Relaxed structures: CdHgSSe

Biaxial strain was applied to CdHgSSe in the (001) plane. Positive strain is tensile. Indices refer to the conventional cell of the ordered crystal (Ima2). On the tetragonal axes of the simpler crystal in which Cd and Hg aren't told apart, (001) is of the type {001}. The atoms and the rest of the lattice relaxed, so that the only stress is the imposed one.

CdHgSSe (Ima2), +1% biaxial strain in the (001) plane, relaxed in r2SCAN (VASP):
{"group": "Ima2", "cell": {"a": 8.624, "b": 8.614, "c": 11.901}, "sites": [["Cd", "4a", 0, 0, 0.6202], ["Cd", "4b", 0.25, 0.2491, 0.3848], ["Hg", "4a", 0, 0, 0.1216], ["Hg", "4b", 0.25, 0.7495, 0.8812], ["S", "4b", 0.25, 0.0008, 0.0016], ["S", "4b", 0.25, 0.0008, 0.5032], ["Se", "8c", 0.0026, 0.2482, 0.7523]]}

CdHgSSe (Ima2), +1% biaxial strain in the (001) plane, relaxed in PBEsol (Quantum ESPRESSO):
{"group": "Ima2", "cell": {"a": 8.545, "b": 8.537, "c": 11.81}, "sites": [["Cd", "4a", 0, 0, 0.8798], ["Cd", "4b", 0.25, 0.2494, 0.1152], ["Hg", "4a", 0, 0, 0.3788], ["Hg", "4b", 0.25, 0.7497, 0.6183], ["S", "4b", 0.25, 0.0006, 0.4982], ["S", "4b", 0.25, 0.0006, 0.997], ["Se", "8c", 0.0024, 0.2484, 0.7477]]}

CdHgSSe (Ima2), +2% biaxial strain in the (001) plane, relaxed in r2SCAN (VASP):
{"group": "Ima2", "cell": {"a": 8.71, "b": 8.7, "c": 11.713}, "sites": [["Cd", "4a", 0, 0, 0.8799], ["Cd", "4b", 0.25, 0.2492, 0.115], ["Hg", "4a", 0, 0, 0.3786], ["Hg", "4b", 0.25, 0.7494, 0.6188], ["S", "4b", 0.25, 0.0008, 0.4984], ["S", "4b", 0.25, 0.0009, 0.9968], ["Se", "8c", 0.0026, 0.2482, 0.7477]]}

CdHgSSe (Ima2), +2% biaxial strain in the (001) plane, relaxed in PBEsol (Quantum ESPRESSO):
{"group": "Ima2", "cell": {"a": 8.63, "b": 8.622, "c": 11.625}, "sites": [["Cd", "4a", 0, 0, 0.8799], ["Cd", "4b", 0.25, 0.2494, 0.115], ["Hg", "4a", 0, 0, 0.3789], ["Hg", "4b", 0.25, 0.7496, 0.6183], ["S", "4b", 0.25, 0.0006, 0.4982], ["S", "4b", 0.25, 0.0007, 0.997], ["Se", "8c", 0.0023, 0.2485, 0.7477]]}

CdHgSSe (Ima2), +3% biaxial strain in the (001) plane, relaxed in r2SCAN (VASP):
{"group": "Ima2", "cell": {"a": 8.795, "b": 8.785, "c": 11.522}, "sites": [["Cd", "4a", 0, 0, 0.12], ["Cd", "4b", 0.25, 0.7492, 0.3853], ["Hg", "4a", 0, 0, 0.6211], ["Hg", "4b", 0.25, 0.2492, 0.8812], ["S", "4b", 0.25, 0.5007, 0.0016], ["S", "4b", 0.25, 0.501, 0.5034], ["Se", "8c", 0.0026, 0.7483, 0.7524]]}

CdHgSSe (Ima2), +3% biaxial strain in the (001) plane, relaxed in PBEsol (Quantum ESPRESSO):
{"group": "Ima2", "cell": {"a": 8.715, "b": 8.706, "c": 11.439}, "sites": [["Cd", "4a", 0, 0, 0.8799], ["Cd", "4b", 0.25, 0.2494, 0.1149], ["Hg", "4a", 0, 0, 0.3792], ["Hg", "4b", 0.25, 0.7493, 0.6182], ["S", "4b", 0.25, 0.0005, 0.4983], ["S", "4b", 0.25, 0.0008, 0.9969], ["Se", "8c", 0.0022, 0.2486, 0.7477]]}

CdHgSSe (Ima2), +3% biaxial strain in the (001) plane, other dimensions held, relaxed in r2SCAN (VASP):
{"group": "Ima2", "cell": {"a": 8.795, "b": 8.785, "c": 12.084}, "sites": [["Cd", "4a", 0, 0, 0.6203], ["Cd", "4b", 0.25, 0.2491, 0.3846], ["Hg", "4a", 0, 0, 0.1219], ["Hg", "4b", 0.25, 0.7499, 0.8809], ["S", "4b", 0.25, 0.0011, 0.5032], ["S", "4b", 0.25, 0.0012, 0.0017], ["Se", "8c", 0.0024, 0.2482, 0.7523]]}

CdHgSSe (Ima2), +3% biaxial strain in the (001) plane, other dimensions held, relaxed in PBEsol (Quantum ESPRESSO):
{"group": "Ima2", "cell": {"a": 8.715, "b": 8.706, "c": 11.996}, "sites": [["Cd", "4a", 0, 0, 0.3796], ["Cd", "4b", 0.25, 0.7494, 0.1155], ["Hg", "4a", 0, 0, 0.8785], ["Hg", "4b", 0.25, 0.2499, 0.6185], ["S", "4b", 0.25, 0.5008, 0.4982], ["S", "4b", 0.25, 0.5009, 0.9971], ["Se", "8c", 0.0021, 0.7486, 0.7477]]}
